Trigonal Rh3Zn2 from first principles

Rh3Zn2 was built from Rh3Pd2 (R-3m) by replacing Pd by Ni, then replacing Ni by Zn.

Method
VASP relaxed the cell in r2SCAN, with PBE PAW potentials (Zn, Rh_pv), a 520 eV cutoff, Gaussian smearing of 0.1 eV. A copy was also relaxed with the machine-learned potential MACE-MPA-0 and optPBE-vdW (VASP).

Computing times, on virtual CPUs of a shared Intel Xeon server
Method | k-points | One run
r2SCAN (VASP) | 17×17×17 | not given
optPBE-vdW (VASP) | 17×17×17 | not given
revTPSS (VASP) | 17×17×17 | not given
MACE-MPA-0 | n/a | under 1 s on 1 CPU
PBEsol+DMFT (w2dynamics) | 14×14×14 | 13 min on 8 CPUs
One run is the wall time to compute the 5-atom cell from scratch, at fixed geometry with those k-points, plus any analysis of its bands, orbitals and charges, which differs between methods. DMFT's k-points and times are for primitive cells, which can have fewer atoms, and one run covers its bands and all the iterations of its loop.

optPBE-vdW is a nonlocal van der Waals functional whose exchange was fitted to molecular dimers. The density of states is a broadened average over interpolated bands, and can be 20% or more from the value at the Fermi level itself.

Structure
data_Rh3Zn2
_symmetry_space_group_name_H-M 'R-3m'
_symmetry_Int_Tables_number 166
_cell_length_a 2.714
_cell_length_b 2.714
_cell_length_c 32.542
_cell_angle_alpha 90
_cell_angle_beta 90
_cell_angle_gamma 120
loop_
_atom_site_label
_atom_site_fract_x
_atom_site_fract_y
_atom_site_fract_z
Rh1 0 0 0
Rh2 0 0 0.4003
Zn1 0 0 0.2016

Stability
At 0 K, MACE-MPA-0 finds no imaginary vibration in a supercell of 80 atoms.

Properties
Method | Formation energy (eV/atom) | Volume per atom (Å³) | Bulk modulus (GPa) | Density of states at E_F (states/eV per atom)
r2SCAN | −0.092 | 13.84 | n/a | 0.98
MACE-MPA-0 | −0.071 | 14.08 | 135 | n/a
optPBE-vdW | −0.075 | 14.40 | n/a | 1.09

It has no band gap in r2SCAN, and the states at the Fermi level are mainly Rh d. Dynamical mean-field theory (PBEsol+DMFT in w2dynamics; U = 4.5 eV and J = 0.67 eV on Rh d) describes the paramagnet at 600 K. Such results depend on U and J. The paramagnet is a Fermi liquid. It has a mass enhancement of 1.2 and no large unscreened d moment.